Relaxed structures from a DFT study of Cl on Te's site in MoTe2 (P63/mmc)

They can include metastable forms and reference structures, such as a clean host or a free molecule. Learned potentials proposed many of the starting structures, and made any amorphous part.

A periodic cell (ClMo18Te35, charge +1), relaxed in r2SCAN+rVV10:
54
Lattice="10.6266 0 0 5.3133 9.2029 0 0 0 14.1809" pbc="T T T"
Te 1.78 1.018 1.747
Te 8.854 1.018 1.748
Te 10.63 4.094 1.747
Te 5.317 1.02 1.753
Te 3.546 4.09 1.752
Te 7.087 4.09 1.752
Te 5.317 7.156 1.752
Te 8.86 7.157 1.754
Te 12.4 7.157 1.753
Mo 3.54 2.038 3.543
Mo 7.083 2.039 3.544
Mo 10.625 2.038 3.529
Mo 5.311 5.106 3.545
Mo 8.854 5.106 3.544
Mo 12.395 5.106 3.543
Mo 7.082 8.174 3.544
Mo 10.625 8.174 3.547
Mo 14.167 8.174 3.544
Te 1.769 1.024 5.329
Te 5.317 1.022 5.336
Te 8.866 1.024 5.329
Te 3.545 4.088 5.335
Te 7.09 4.088 5.336
Te 10.631 4.081 5.33
Te 5.317 7.158 5.336
Te 8.858 7.156 5.337
Te 12.402 7.155 5.336
Te 3.515 2.039 8.828
Te 7.106 2.038 8.827
Te 5.312 5.109 8.841
Te 8.874 5.087 8.818
Te 12.38 5.085 8.828
Te 7.074 8.205 8.819
Te 10.629 8.179 8.796
Te 14.177 8.198 8.825
Cl 10.621 2.036 9.191
Mo 1.731 1.048 10.635
Mo 5.315 1.02 10.601
Mo 8.892 1.04 10.634
Mo 10.628 4.037 10.634
Mo 3.528 4.081 10.627
Mo 7.113 4.082 10.623
Mo 5.321 7.184 10.623
Mo 8.866 7.161 10.597
Mo 12.398 7.159 10.6
Te 3.535 2.027 12.412
Te 7.085 2.027 12.409
Te 5.317 5.111 12.406
Te 8.872 5.115 12.411
Te 12.38 5.109 12.411
Te 7.099 8.188 12.41
Te 10.626 8.177 12.4
Te 14.155 8.183 12.41
Te 10.618 2.035 12.502

A periodic cell (ClMo18Te35, charge -1), relaxed in r2SCAN+rVV10:
54
Lattice="10.6266 0 0 5.3133 9.2029 0 0 0 14.1809" pbc="T T T"
Te 1.783 1.021 1.748
Te 5.317 1.025 1.75
Te 3.546 4.088 1.746
Te 7.087 4.09 1.744
Te 10.63 4.094 1.739
Te 5.314 7.156 1.746
Te 8.85 1.017 1.755
Te 8.858 7.157 1.757
Te 12.4 7.157 1.752
Mo 3.545 2.042 3.548
Mo 7.08 2.048 3.548
Mo 10.631 2.046 3.53
Mo 5.316 5.11 3.545
Mo 8.856 5.1 3.545
Mo 12.395 5.104 3.543
Mo 7.078 8.179 3.546
Mo 10.628 8.182 3.548
Mo 14.169 8.169 3.549
Te 1.767 1.029 5.339
Te 5.319 1.028 5.344
Te 8.868 1.027 5.336
Te 3.545 4.09 5.342
Te 7.09 4.092 5.348
Te 10.631 4.081 5.341
Te 5.317 7.156 5.343
Te 8.855 7.154 5.338
Te 12.401 7.152 5.341
Te 7.138 2.058 8.832
Te 5.31 5.095 8.823
Te 7.045 8.224 8.815
Te 10.642 8.212 8.765
Te 14.199 8.215 8.843
Te 3.485 2.026 8.876
Te 8.938 5.091 8.895
Te 12.315 5.088 8.889
Cl 10.605 1.952 8.984
Mo 5.364 0.993 10.599
Mo 1.582 1.064 10.641
Mo 8.986 1.087 10.642
Mo 10.644 3.748 10.645
Mo 3.538 4.105 10.627
Mo 7.085 4.089 10.623
Mo 5.332 7.148 10.626
Mo 8.879 7.29 10.596
Mo 12.38 7.262 10.599
Te 8.939 5.127 12.324
Te 12.313 5.117 12.342
Te 3.514 2.013 12.362
Te 7.106 2.045 12.403
Te 5.314 5.098 12.427
Te 7.08 8.201 12.413
Te 10.639 8.206 12.428
Te 14.174 8.193 12.398
Te 10.612 1.971 12.635

A periodic cell (ClMo18Te35, atomic moments summing to 0.9 μB), relaxed in r2SCAN+rVV10:
54
Lattice="10.6266 0 0 5.3133 9.2029 0 0 0 14.1809" pbc="T T T"
Te 1.782 1.02 1.748
Te 3.544 4.09 1.747
Te 7.089 4.09 1.747
Te 10.63 4.094 1.743
Te 5.317 1.025 1.75
Te 8.851 1.018 1.75
Te 5.315 7.156 1.75
Te 8.859 7.157 1.753
Te 12.4 7.158 1.752
Mo 3.542 2.042 3.545
Mo 7.084 2.043 3.546
Mo 10.627 2.042 3.53
Mo 5.314 5.106 3.543
Mo 8.857 5.106 3.544
Mo 12.395 5.106 3.543
Mo 7.082 8.177 3.545
Mo 10.626 8.179 3.545
Mo 14.168 8.175 3.547
Te 1.767 1.027 5.335
Te 5.316 1.026 5.338
Te 8.867 1.027 5.335
Te 3.544 4.09 5.338
Te 7.091 4.09 5.34
Te 10.63 4.081 5.337
Te 5.317 7.156 5.337
Te 8.857 7.156 5.337
Te 12.401 7.155 5.337
Te 7.129 2.049 8.843
Te 5.313 5.102 8.828
Te 7.056 8.207 8.809
Te 10.631 8.212 8.78
Te 14.196 8.198 8.818
Te 3.49 2.038 8.853
Te 8.919 5.098 8.871
Te 12.339 5.097 8.873
Cl 10.614 1.953 9.094
Mo 1.668 1.025 10.639
Mo 5.325 1.022 10.601
Mo 8.935 1.031 10.638
Mo 10.636 3.85 10.644
Mo 3.538 4.094 10.626
Mo 7.095 4.093 10.624
Mo 5.325 7.161 10.624
Mo 8.865 7.263 10.599
Mo 12.396 7.252 10.6
Te 3.518 2.028 12.389
Te 7.099 2.039 12.4
Te 5.316 5.104 12.42
Te 8.919 5.132 12.354
Te 12.338 5.127 12.36
Te 7.086 8.184 12.421
Te 10.63 8.206 12.418
Te 14.171 8.179 12.418
Te 10.617 1.973 12.562

A periodic cell (ClMo18Te35, atomic moments summing to 1 μB), relaxed in r2SCAN+rVV10:
54
Lattice="10.6266 0 0 5.3133 9.2029 0 0 0 14.1809" pbc="T T T"
Te 1.786 0.999 1.774
Te 5.325 1.001 1.779
Te 8.862 1.001 1.774
Te 3.553 4.071 1.776
Te 7.097 4.072 1.776
Te 10.639 4.074 1.772
Te 5.325 7.139 1.776
Te 8.87 7.137 1.777
Te 12.413 7.139 1.774
Mo 3.548 2.02 3.571
Mo 7.096 2.022 3.573
Mo 10.636 2.021 3.559
Mo 5.322 5.088 3.571
Mo 8.867 5.087 3.571
Mo 12.407 5.089 3.572
Mo 7.096 8.156 3.573
Mo 10.64 8.152 3.572
Mo 14.177 8.158 3.573
Te 1.777 1.005 5.363
Te 5.326 1.001 5.362
Te 8.877 1.007 5.366
Te 3.555 4.067 5.365
Te 7.1 4.07 5.365
Te 10.642 4.06 5.365
Te 5.327 7.138 5.366
Te 8.872 7.134 5.367
Te 12.415 7.136 5.369
Te 7.051 2.051 8.804
Te 7.083 8.175 8.846
Te 10.636 8.168 8.839
Te 3.511 2.026 8.864
Te 5.295 5.085 8.861
Te 8.857 5.056 8.88
Te 12.363 5.063 8.863
Te 14.187 8.216 8.917
Cl 10.615 1.983 9.225
Mo 5.325 1.015 10.64
Mo 12.378 7.133 10.64
Mo 8.869 7.164 10.635
Mo 1.782 0.991 10.676
Mo 8.748 1.124 10.678
Mo 7.054 4.037 10.658
Mo 10.625 3.997 10.671
Mo 3.521 4.075 10.66
Mo 5.375 7.118 10.658
Te 3.533 2.015 12.45
Te 8.852 5.088 12.418
Te 12.364 5.086 12.445
Te 10.632 8.162 12.44
Te 14.173 8.188 12.402
Te 7.027 2.037 12.504
Te 10.608 1.978 12.517
Te 5.298 5.085 12.457
Te 7.104 8.154 12.46

A periodic cell (ClMo38Te75, charge -1), relaxed in r2SCAN+rVV10:
114
Lattice="-12.3977 -9.2029 0 -14.1688 6.1353 0 -7.0844 0 -14.1809" pbc="T T T"
Te -17.71 -8.182 -12.443
Te -26.566 -5.111 -12.429
Te -23.027 -5.112 -12.44
Te -19.484 -5.114 -12.444
Te -15.94 -5.113 -12.435
Te -28.337 -2.048 -12.436
Te -24.796 -2.047 -12.432
Te -21.253 -2.046 -12.434
Te -17.711 -2.046 -12.431
Te -14.17 -2.045 -12.435
Te -10.627 -2.045 -12.435
Te -26.569 1.026 -12.434
Te -23.024 1.024 -12.434
Te -19.481 1.026 -12.434
Te -15.945 1.018 -12.426
Te -12.391 1.018 -12.426
Te -8.86 1.023 -12.439
Te -21.252 4.089 -12.436
Te -17.706 4.087 -12.436
Mo -19.482 -7.159 -10.649
Mo -15.943 -7.161 -10.641
Mo -28.339 -4.092 -10.634
Mo -24.79 -4.094 -10.633
Mo -21.253 -4.097 -10.641
Mo -17.717 -4.098 -10.64
Mo -14.172 -4.091 -10.636
Mo -26.57 -1.023 -10.638
Mo -23.025 -1.022 -10.637
Mo -19.484 -1.019 -10.637
Mo -15.938 -1.027 -10.631
Mo -12.397 -1.031 -10.633
Mo -8.854 -1.022 -10.64
Mo -24.794 2.047 -10.636
Mo -21.252 2.046 -10.636
Mo -17.714 2.046 -10.632
Mo -14.17 2.043 -10.636
Mo -10.621 2.05 -10.635
Mo -19.481 5.114 -10.642
Te -17.718 -8.179 -8.844
Te -23.017 -5.112 -8.834
Te -19.484 -5.125 -8.841
Te -15.947 -5.118 -8.841
Te -12.398 -5.113 -8.841
Te -17.715 -2.051 -8.842
Te -14.169 -2.051 -8.836
Te -28.341 -2.043 -8.842
Te -24.797 -2.045 -8.84
Te -21.254 -2.049 -8.844
Te -10.621 -2.044 -8.839
Te -23.023 1.023 -8.839
Te -19.485 1.023 -8.835
Te -15.939 1.022 -8.837
Te -12.393 1.021 -8.841
Te -8.848 1.025 -8.842
Te -21.25 4.096 -8.84
Te -17.715 4.093 -8.838
Te -14.167 4.088 -8.839
Te -24.764 -4.084 -5.354
Te -14.21 -4.089 -5.353
Te -10.642 -4.076 -5.36
Te -23.039 -1 -5.368
Te -19.493 -0.976 -5.373
Te -15.939 -1.004 -5.374
Te -12.417 -1.018 -5.366
Te -21.266 2.09 -5.356
Te -17.706 2.064 -5.354
Te -14.15 2.066 -5.354
Te -15.929 5.127 -5.374
Cl -19.485 -7.187 -5.283
Te -16.004 -7.146 -5.336
Te -12.415 -7.145 -5.344
Te -21.192 -4.104 -5.303
Te -17.792 -4.106 -5.294
Te -8.855 -0.941 -5.312
Te -5.323 -0.946 -5.312
Te -10.572 2.057 -5.337
Mo -14.183 -8.194 -3.563
Mo -12.418 -5.09 -3.559
Mo -8.872 -5.093 -3.561
Mo -24.791 -2.035 -3.559
Mo -21.255 -1.952 -3.562
Mo -14.193 -2.034 -3.561
Mo -10.668 -2.037 -3.564
Mo -17.723 -1.945 -3.563
Mo -15.922 1.028 -3.563
Mo -12.395 1.013 -3.565
Mo -19.496 1.056 -3.563
Mo -17.671 4.11 -3.565
Mo -14.156 4.119 -3.561
Mo -19.499 -5.41 -3.53
Mo -23.012 -5.107 -3.546
Mo -15.958 -5.11 -3.546
Mo -7.093 -2.013 -3.549
Mo -8.679 1.165 -3.531
Mo -5.498 1.161 -3.533
Te -15.986 -7.164 -1.773
Te -12.416 -7.147 -1.775
Te -24.774 -4.08 -1.755
Te -21.185 -4.078 -1.813
Te -17.8 -4.08 -1.825
Te -14.199 -4.08 -1.756
Te -10.642 -4.074 -1.762
Te -7.097 -4.059 -1.76
Te -23.038 -0.998 -1.756
Te -19.493 -0.978 -1.752
Te -12.414 -1.014 -1.762
Te -8.877 -0.956 -1.795
Te -5.303 -0.96 -1.797
Te -10.593 2.04 -1.772
Te -17.704 2.063 -1.774
Te -14.149 2.063 -1.771
Te -15.932 5.127 -1.754
Te -15.94 -1.002 -1.749
Te -7.088 2.023 -1.508

A periodic cell (ClMo38Te75, atomic moments summing to 0.9 μB), relaxed in r2SCAN+rVV10:
114
Lattice="-12.3977 -9.2029 0 -14.1688 6.1353 0 -7.0844 0 -14.1809" pbc="T T T"
Te -17.709 -8.182 -12.441
Te -26.568 -5.113 -12.432
Te -23.026 -5.113 -12.436
Te -19.484 -5.111 -12.439
Te -15.942 -5.112 -12.432
Te -28.339 -2.046 -12.435
Te -24.797 -2.046 -12.433
Te -21.254 -2.045 -12.432
Te -17.713 -2.047 -12.43
Te -14.171 -2.047 -12.431
Te -10.626 -2.045 -12.432
Te -26.569 1.026 -12.433
Te -23.026 1.023 -12.433
Te -19.483 1.023 -12.433
Te -15.944 1.019 -12.425
Te -12.394 1.019 -12.427
Te -8.86 1.023 -12.439
Te -21.254 4.09 -12.433
Te -17.708 4.088 -12.436
Mo -19.482 -7.159 -10.649
Mo -15.943 -7.159 -10.638
Mo -28.338 -4.091 -10.636
Mo -24.794 -4.092 -10.636
Mo -21.253 -4.093 -10.637
Mo -17.715 -4.094 -10.635
Mo -14.171 -4.091 -10.633
Mo -26.569 -1.022 -10.637
Mo -23.026 -1.022 -10.636
Mo -19.483 -1.021 -10.635
Mo -15.941 -1.026 -10.631
Mo -12.397 -1.026 -10.633
Mo -8.855 -1.019 -10.637
Mo -24.795 2.046 -10.635
Mo -21.253 2.046 -10.636
Mo -17.713 2.047 -10.633
Mo -14.168 2.044 -10.635
Mo -10.623 2.046 -10.634
Mo -19.48 5.115 -10.639
Te -17.718 -8.176 -8.843
Te -23.022 -5.112 -8.836
Te -19.485 -5.124 -8.84
Te -15.945 -5.116 -8.837
Te -12.399 -5.114 -8.839
Te -28.341 -2.044 -8.84
Te -24.799 -2.046 -8.841
Te -21.255 -2.047 -8.84
Te -17.715 -2.049 -8.837
Te -14.17 -2.048 -8.836
Te -10.623 -2.044 -8.838
Te -23.025 1.023 -8.838
Te -19.484 1.023 -8.837
Te -15.941 1.023 -8.838
Te -12.394 1.021 -8.838
Te -8.847 1.027 -8.841
Te -21.252 4.093 -8.841
Te -17.713 4.092 -8.839
Te -14.169 4.09 -8.84
Te -24.768 -4.09 -5.354
Te -14.21 -4.094 -5.356
Te -10.65 -4.086 -5.359
Te -23.041 -1.007 -5.371
Te -19.49 -0.99 -5.371
Te -15.936 -1.008 -5.371
Te -12.41 -1.024 -5.355
Te -17.704 2.05 -5.352
Te -14.149 2.057 -5.356
Te -15.934 5.115 -5.363
Te -15.994 -7.157 -5.339
Te -12.412 -7.155 -5.342
Te -21.196 -4.101 -5.299
Te -17.78 -4.1 -5.299
Te -8.855 -1.002 -5.341
Te -5.323 -1.006 -5.345
Te -10.578 2.046 -5.34
Te -21.267 2.065 -5.346
Cl -7.089 1.952 -5.09
Mo -14.198 -8.188 -3.562
Mo -12.424 -5.096 -3.558
Mo -8.884 -5.108 -3.561
Mo -24.789 -2.043 -3.558
Mo -21.262 -1.954 -3.559
Mo -17.718 -1.953 -3.56
Mo -14.191 -2.046 -3.559
Mo -10.637 -2.043 -3.562
Mo -19.487 1.038 -3.56
Mo -15.916 1.028 -3.562
Mo -12.378 1.025 -3.564
Mo -17.707 4.103 -3.565
Mo -14.157 4.102 -3.561
Mo -19.489 -5.346 -3.525
Mo -23.013 -5.121 -3.546
Mo -15.963 -5.119 -3.545
Mo -7.089 -2.021 -3.546
Mo -8.787 1.036 -3.531
Mo -5.39 1.032 -3.533
Te -15.97 -7.165 -1.761
Te -12.413 -7.156 -1.775
Te -24.779 -4.086 -1.756
Te -21.196 -4.073 -1.807
Te -17.78 -4.071 -1.807
Te -14.199 -4.087 -1.752
Te -10.648 -4.086 -1.76
Te -7.098 -4.085 -1.765
Te -12.408 -1.021 -1.768
Te -8.873 -1.02 -1.756
Te -5.302 -1.021 -1.756
Te -10.604 2.038 -1.758
Te -17.702 2.052 -1.772
Te -14.15 2.055 -1.767
Te -15.936 5.114 -1.762
Te -23.041 -1.004 -1.748
Te -19.488 -0.99 -1.748
Te -15.937 -1.002 -1.749
Te -7.086 1.972 -1.613

A periodic cell (ClMo38Te75, charge +1), relaxed in r2SCAN+rVV10:
114
Lattice="-12.3977 -9.2029 0 -14.1688 6.1353 0 -7.0844 0 -14.1809" pbc="T T T"
Te -17.707 -8.182 -12.443
Te -26.567 -5.113 -12.432
Te -23.024 -5.114 -12.436
Te -19.482 -5.111 -12.444
Te -15.94 -5.113 -12.437
Te -28.337 -2.046 -12.436
Te -24.796 -2.045 -12.434
Te -21.253 -2.045 -12.436
Te -17.71 -2.046 -12.435
Te -14.169 -2.045 -12.434
Te -10.625 -2.045 -12.434
Te -26.566 1.024 -12.435
Te -23.024 1.023 -12.435
Te -19.482 1.023 -12.434
Te -15.941 1.022 -12.43
Te -12.396 1.021 -12.43
Te -8.858 1.021 -12.442
Te -21.253 4.09 -12.436
Te -17.709 4.089 -12.435
Mo -19.481 -7.159 -10.655
Mo -15.942 -7.159 -10.642
Mo -28.338 -4.09 -10.638
Mo -24.794 -4.091 -10.639
Mo -21.251 -4.093 -10.642
Mo -17.714 -4.093 -10.641
Mo -14.17 -4.091 -10.639
Mo -26.568 -1.022 -10.639
Mo -23.025 -1.022 -10.639
Mo -19.483 -1.023 -10.64
Mo -15.941 -1.025 -10.637
Mo -12.398 -1.025 -10.637
Mo -8.855 -1.02 -10.64
Mo -24.794 2.046 -10.638
Mo -21.254 2.046 -10.638
Mo -17.712 2.046 -10.637
Mo -14.168 2.044 -10.636
Mo -10.623 2.044 -10.639
Mo -19.482 5.115 -10.641
Te -17.718 -8.175 -8.848
Te -23.021 -5.113 -8.844
Te -19.482 -5.124 -8.848
Te -15.942 -5.114 -8.846
Te -12.397 -5.112 -8.844
Te -28.34 -2.044 -8.844
Te -24.796 -2.045 -8.844
Te -21.254 -2.048 -8.845
Te -17.714 -2.049 -8.844
Te -14.17 -2.047 -8.841
Te -10.623 -2.044 -8.843
Te -23.023 1.022 -8.842
Te -19.483 1.021 -8.843
Te -15.94 1.022 -8.842
Te -12.393 1.021 -8.842
Te -8.845 1.028 -8.847
Te -21.252 4.094 -8.845
Te -17.713 4.093 -8.842
Te -14.168 4.09 -8.842
Te -12.403 -7.162 -5.357
Te -24.779 -4.101 -5.354
Te -21.233 -4.118 -5.35
Te -14.191 -4.102 -5.352
Te -10.631 -4.088 -5.358
Te -23.025 -1.024 -5.359
Te -19.487 -1.017 -5.365
Te -15.947 -1.027 -5.362
Te -12.403 -1.029 -5.361
Te -14.164 2.042 -5.361
Te -21.257 2.067 -5.354
Te -17.714 2.051 -5.363
Te -15.937 5.111 -5.363
Te -15.977 -7.164 -5.349
Te -17.738 -4.118 -5.35
Te -8.847 -0.991 -5.348
Te -5.326 -0.99 -5.349
Te -10.592 2.036 -5.348
Cl -19.485 -7.16 -5.02
Mo -14.182 -8.183 -3.566
Mo -23.002 -5.128 -3.55
Mo -12.406 -5.114 -3.561
Mo -8.855 -5.108 -3.563
Mo -24.794 -2.051 -3.562
Mo -21.248 -2.054 -3.568
Mo -17.723 -2.053 -3.569
Mo -14.178 -2.05 -3.562
Mo -10.625 -2.036 -3.565
Mo -19.484 1.029 -3.565
Mo -15.942 1.022 -3.566
Mo -12.388 1.018 -3.567
Mo -17.715 4.101 -3.568
Mo -14.165 4.086 -3.564
Mo -19.485 -5.167 -3.536
Mo -15.968 -5.126 -3.549
Mo -7.085 -2.018 -3.55
Mo -8.811 1.048 -3.535
Mo -5.362 1.048 -3.537
Te -15.954 -7.172 -1.758
Te -12.403 -7.163 -1.767
Te -24.79 -4.098 -1.764
Te -21.238 -4.092 -1.759
Te -17.734 -4.09 -1.759
Te -14.181 -4.096 -1.763
Te -10.631 -4.088 -1.767
Te -7.085 -4.083 -1.764
Te -23.023 -1.023 -1.77
Te -19.487 -1.018 -1.77
Te -15.951 -1.025 -1.769
Te -12.403 -1.026 -1.768
Te -8.863 -1.008 -1.758
Te -5.307 -1.008 -1.759
Te -14.166 2.04 -1.769
Te -10.619 2.028 -1.759
Te -17.712 2.051 -1.77
Te -15.939 5.11 -1.769
Te -7.085 2.044 -1.672

A periodic cell (ClMo18Te35, charge +1), relaxed in HSE06:
54
Lattice="10.6266 0 0 5.3133 9.2029 0 0 0 14.1809" pbc="T T T"
Te 1.779 1.018 1.769
Te 5.316 1.02 1.775
Te 8.853 1.017 1.77
Te 3.545 4.089 1.774
Te 7.086 4.089 1.774
Te 10.629 4.093 1.769
Te 5.316 7.156 1.774
Te 8.859 7.157 1.776
Te 12.399 7.157 1.775
Mo 3.541 2.039 3.543
Mo 7.083 2.039 3.544
Mo 10.626 2.039 3.529
Mo 5.312 5.107 3.545
Mo 8.854 5.106 3.544
Mo 12.396 5.106 3.543
Mo 7.083 8.175 3.544
Mo 10.626 8.174 3.547
Mo 14.168 8.174 3.544
Te 1.768 1.024 5.307
Te 5.316 1.022 5.314
Te 8.865 1.024 5.307
Te 3.544 4.088 5.313
Te 7.089 4.087 5.314
Te 10.63 4.08 5.308
Te 5.316 7.157 5.314
Te 8.857 7.155 5.315
Te 12.402 7.155 5.314
Te 3.516 2.039 8.849
Te 7.107 2.039 8.849
Te 8.875 5.087 8.84
Te 12.38 5.086 8.849
Te 7.075 8.206 8.84
Te 10.63 8.18 8.818
Te 14.178 8.199 8.847
Te 5.313 5.11 8.862
Cl 10.622 2.037 9.213
Mo 1.73 1.048 10.635
Mo 5.314 1.019 10.601
Mo 8.892 1.039 10.634
Mo 10.628 4.036 10.634
Mo 3.528 4.08 10.627
Mo 7.112 4.082 10.623
Mo 5.32 7.184 10.623
Mo 8.865 7.161 10.597
Mo 12.397 7.158 10.6
Te 3.536 2.028 12.39
Te 7.086 2.028 12.388
Te 5.318 5.112 12.384
Te 8.873 5.116 12.389
Te 12.381 5.11 12.389
Te 7.1 8.188 12.388
Te 10.627 8.177 12.378
Te 14.156 8.184 12.388
Te 10.619 2.036 12.481

A periodic cell (ClMo18Te35, net moment 1 μB), relaxed in HSE06:
54
Lattice="10.6266 0 0 5.3133 9.2029 0 0 0 14.1809" pbc="T T T"
Te 1.781 1.019 1.771
Te 5.317 1.024 1.775
Te 8.851 1.018 1.772
Te 3.544 4.09 1.772
Te 7.088 4.091 1.772
Te 10.629 4.094 1.767
Te 5.315 7.156 1.775
Te 8.86 7.158 1.776
Te 12.399 7.159 1.776
Mo 3.541 2.042 3.545
Mo 7.083 2.043 3.546
Mo 10.626 2.041 3.529
Mo 5.312 5.106 3.545
Mo 8.855 5.106 3.544
Mo 12.394 5.107 3.543
Mo 7.082 8.176 3.545
Mo 10.625 8.178 3.547
Mo 14.167 8.175 3.547
Te 1.768 1.026 5.308
Te 5.317 1.026 5.316
Te 8.866 1.026 5.309
Te 3.543 4.09 5.316
Te 7.09 4.09 5.317
Te 10.63 4.082 5.31
Te 5.317 7.156 5.315
Te 8.858 7.156 5.315
Te 12.4 7.156 5.315
Te 7.059 8.203 8.834
Te 10.628 8.216 8.805
Te 14.201 8.199 8.835
Te 3.496 2.038 8.88
Te 7.127 2.05 8.869
Te 5.311 5.104 8.852
Te 8.912 5.102 8.894
Te 12.333 5.106 8.905
Cl 10.619 1.944 9.103
Mo 1.674 1.025 10.636
Mo 5.33 1.024 10.604
Mo 8.94 1.031 10.636
Mo 10.625 3.834 10.634
Mo 3.539 4.093 10.625
Mo 7.091 4.094 10.623
Mo 5.326 7.162 10.624
Mo 8.861 7.259 10.602
Mo 12.414 7.263 10.604
Te 8.918 5.128 12.33
Te 12.328 5.127 12.328
Te 3.517 2.028 12.362
Te 7.104 2.039 12.373
Te 5.314 5.105 12.397
Te 7.085 8.188 12.4
Te 10.625 8.211 12.398
Te 14.178 8.184 12.404
Te 10.621 1.964 12.542

A periodic cell (ClMo18Te35, charge -1), relaxed in HSE06 with forces of up to 0.15 eV/Å left:
54
Lattice="10.6266 0 0 5.3133 9.2029 0 0 0 14.1809" pbc="T T T"
Te 1.784 1.02 1.771
Te 5.317 1.024 1.775
Te 8.849 1.017 1.776
Te 3.546 4.089 1.773
Te 7.087 4.091 1.771
Te 10.63 4.095 1.764
Te 5.314 7.156 1.773
Te 8.859 7.158 1.78
Te 12.4 7.158 1.776
Mo 3.543 2.042 3.549
Mo 7.079 2.046 3.549
Mo 10.629 2.045 3.53
Mo 5.314 5.109 3.548
Mo 8.856 5.103 3.546
Mo 12.394 5.105 3.545
Mo 7.078 8.178 3.547
Mo 14.168 8.171 3.55
Mo 10.627 8.181 3.55
Te 1.768 1.028 5.313
Te 5.318 1.027 5.322
Te 8.866 1.027 5.309
Te 3.544 4.091 5.32
Te 7.09 4.092 5.324
Te 10.631 4.082 5.315
Te 5.317 7.156 5.321
Te 8.855 7.155 5.317
Te 12.401 7.153 5.32
Te 5.309 5.091 8.847
Te 7.042 8.213 8.837
Te 10.639 8.223 8.791
Te 3.483 2.031 8.904
Te 7.143 2.062 8.866
Te 8.953 5.104 8.936
Te 12.301 5.102 8.935
Te 14.204 8.205 8.859
Cl 10.609 1.929 8.998
Mo 1.592 1.047 10.636
Mo 5.362 1.007 10.601
Mo 8.986 1.064 10.637
Mo 10.643 3.708 10.641
Mo 3.537 4.106 10.627
Mo 7.089 4.097 10.622
Mo 5.329 7.144 10.624
Mo 8.873 7.316 10.599
Mo 12.386 7.291 10.601
Te 3.506 2.015 12.335
Te 8.959 5.135 12.283
Te 12.294 5.125 12.297
Te 7.118 2.047 12.371
Te 5.312 5.093 12.402
Te 7.072 8.198 12.393
Te 10.635 8.217 12.404
Te 14.18 8.191 12.38
Te 10.614 1.952 12.607

A periodic cell (ClMo18Te35, net moment 1 μB), relaxed in HSE06:
54
Lattice="10.6266 0 0 5.3133 9.2029 0 0 0 14.1809" pbc="T T T"
Te 1.778 1.019 1.768
Te 5.314 1.02 1.775
Te 8.851 1.018 1.771
Te 3.544 4.088 1.772
Te 7.084 4.09 1.774
Te 10.629 4.096 1.77
Te 5.316 7.158 1.772
Te 8.858 7.157 1.776
Te 12.402 7.156 1.774
Mo 3.538 2.039 3.544
Mo 7.081 2.04 3.545
Mo 10.625 2.039 3.529
Mo 5.309 5.108 3.545
Mo 8.852 5.106 3.544
Mo 12.397 5.106 3.544
Mo 7.081 8.177 3.544
Mo 10.626 8.173 3.546
Mo 14.168 8.174 3.545
Te 1.766 1.025 5.31
Te 5.315 1.021 5.314
Te 8.864 1.025 5.308
Te 3.543 4.087 5.316
Te 7.085 4.088 5.315
Te 10.629 4.081 5.308
Te 5.317 7.159 5.317
Te 8.856 7.156 5.315
Te 12.403 7.154 5.316
Te 7.127 2.056 8.831
Te 8.871 5.071 8.834
Te 10.66 8.159 8.807
Te 3.512 1.986 8.907
Te 5.313 5.104 8.852
Te 12.375 5.069 8.874
Te 7.107 8.221 8.889
Te 14.2 8.204 8.865
Cl 10.548 2.074 9.102
Mo 5.424 0.986 10.603
Mo 1.559 1.131 10.636
Mo 8.912 1.077 10.634
Mo 10.593 3.995 10.633
Mo 3.545 4.081 10.624
Mo 7.104 4.089 10.622
Mo 8.944 7.104 10.601
Mo 5.326 7.156 10.622
Mo 12.412 7.165 10.603
Te 3.529 1.971 12.327
Te 7.134 8.211 12.334
Te 7.105 2.042 12.406
Te 5.316 5.106 12.393
Te 8.874 5.097 12.396
Te 12.375 5.091 12.363
Te 10.655 8.156 12.394
Te 14.179 8.188 12.374
Te 10.566 2.066 12.539

A periodic cell (ClMo18Te35, charge +1), relaxed in DD-RSH-CAM:
54
Lattice="10.6266 0 0 5.3133 9.2029 0 0 0 14.1809" pbc="T T T"
Te 1.779 1.018 1.765
Te 5.317 1.02 1.771
Te 8.853 1.018 1.766
Te 3.546 4.089 1.77
Te 7.087 4.089 1.77
Te 10.629 4.093 1.765
Te 5.316 7.156 1.77
Te 8.859 7.157 1.772
Te 12.4 7.157 1.771
Mo 3.541 2.039 3.543
Mo 7.083 2.039 3.544
Mo 10.626 2.039 3.529
Mo 5.312 5.107 3.545
Mo 8.854 5.106 3.544
Mo 12.396 5.106 3.543
Mo 7.082 8.175 3.544
Mo 10.625 8.174 3.547
Mo 14.167 8.174 3.544
Te 1.769 1.024 5.311
Te 5.317 1.022 5.318
Te 8.865 1.024 5.311
Te 3.544 4.088 5.317
Te 7.089 4.088 5.318
Te 10.63 4.081 5.312
Te 5.316 7.158 5.318
Te 8.857 7.155 5.319
Te 12.402 7.155 5.318
Te 3.515 2.039 8.845
Te 7.106 2.039 8.845
Te 8.874 5.087 8.836
Te 12.38 5.086 8.845
Te 7.074 8.205 8.836
Te 10.63 8.18 8.814
Te 14.178 8.198 8.843
Te 5.313 5.109 8.858
Cl 10.621 2.037 9.209
Mo 1.73 1.048 10.635
Mo 5.314 1.019 10.601
Mo 8.892 1.039 10.634
Mo 10.628 4.037 10.634
Mo 3.528 4.081 10.627
Mo 7.113 4.082 10.623
Mo 5.32 7.184 10.623
Mo 8.865 7.161 10.597
Mo 12.397 7.158 10.6
Te 3.536 2.027 12.394
Te 7.085 2.027 12.392
Te 5.318 5.112 12.388
Te 8.873 5.116 12.393
Te 12.381 5.109 12.393
Te 7.1 8.188 12.392
Te 10.627 8.177 12.382
Te 14.156 8.183 12.392
Te 10.619 2.036 12.485
